CdHg7S5Se3 (P3m1)

This crystal was derived from CdZn7S5Se3 (P3m1; itself made from ZnS by substitution) by replacing Zn by Hg.

r2SCAN: meta-GGA DFT (VASP), gave the structure
r2SCAN0: hybrid DFT (VASP), at the r2SCAN geometry
PBEsol: plane-wave DFT (VASP), relaxed for itself
SevenNet-0: machine-learned potential, relaxed for itself

Computing times, on virtual CPUs of a shared Intel Xeon server
Method | k-points | One run
r2SCAN (VASP) | 6×6×1 | not given
r2SCAN (GPAW) | 6×6×1 | 12 min on 8 CPUs
PBEsol (VASP) | 6×6×1 | not given
r2SCAN0 (VASP) | 4×4×1 | not given
HSE06 (VASP) | 8×8×1 | not given
SevenNet-0 | n/a | under 1 s on 1 CPU
One run is the wall time to compute the 16-atom cell from scratch, at fixed geometry with those k-points, plus any analysis of its bands, orbitals and charges, which differs between methods. HSE06 (VASP) takes its exact exchange from every second k-point along each axis.

Spin-orbit coupling is left out of the properties listed below, though the crystal holds Hg. The formation energy's elemental references include the S8 molecule. r2SCAN0 is a global hybrid on r2SCAN. r2SCAN0 typically makes a semiconductor's gap 0.7 eV too wide.

Band gap (eV): r2SCAN gives 0.00, r2SCAN0 gives 0.91, PBEsol gives 0.00
Formation energy (eV/atom): r2SCAN gives −0.277, PBEsol gives −0.230, SevenNet-0 gives −0.217
Volume per atom (Å³): r2SCAN gives 27.36, PBEsol gives 26.70, SevenNet-0 gives 28.36
Bulk modulus (GPa): SevenNet-0 gives 46

It has no band gap in r2SCAN. In GPAW, r2SCAN gives a formation energy of −0.327 eV/atom.

At 0 K, SevenNet-0 finds no imaginary vibration in a supercell of 64 atoms.

The crystal is trigonal (P3m1). Its primitive cell in POSCAR format:
CdHg7S5Se3
1.0
4.2595 0 0
-2.1297 3.6888 0
0 0 27.8641
S Hg Se Cd
5 7 3 1
Direct
0.3333 0.6667 0.5958
0 0 0.9683
0 0 0.3427
0.6667 0.3333 0.8493
0.3333 0.6667 0.0897
0.6667 0.3333 0.7573
0.6667 0.3333 0.1183
0.3333 0.6667 0.9971
0 0 0.2506
0.6667 0.3333 0.3718
0.3333 0.6667 0.5039
0 0 0.625
0.6667 0.3333 0.2148
0.6667 0.3333 0.468
0 0 0.7211
0 0 0.8766

Cd has 4 S at 2.56 to 2.57 Å.